Relaxed structures: Ta4V3C7

Shear strain was applied to Ta4V3C7 between [1-100] and [0001]. The strain is the decrease of the right angle between them, in hundredths of a radian. Indices refer to the conventional cell of the ordered crystal (R-3m). On the cubic axes of the simpler crystal in which V and Ta aren't told apart, [0001] is of the type <111> and [1-100] is of the type <211>. Only the atoms relaxed in the strained cells.

Ta4V3C7 (R-3m), +4.5% shear strain between [1-100] and [0001], relaxed in PBE (VASP):
{"group": "C2/m", "cell": {"a": 5.36, "b": 3.094, "c": 17.46, "beta": 93.29}, "sites": [["C", "2d", 0, 0.5, 0.5], ["C", "4i", 0.0703, 0, 0.2168], ["C", "4i", 0.1423, 0.5, 0.9331], ["C", "4i", 0.2171, 0, 0.6331], ["Ta", "4i", 0.0728, 0.5, 0.7071], ["Ta", "4i", 0.2132, 0.5, 0.1404], ["V", "2a", 0, 0, 0], ["V", "4i", 0.139, 0, 0.4334]]}
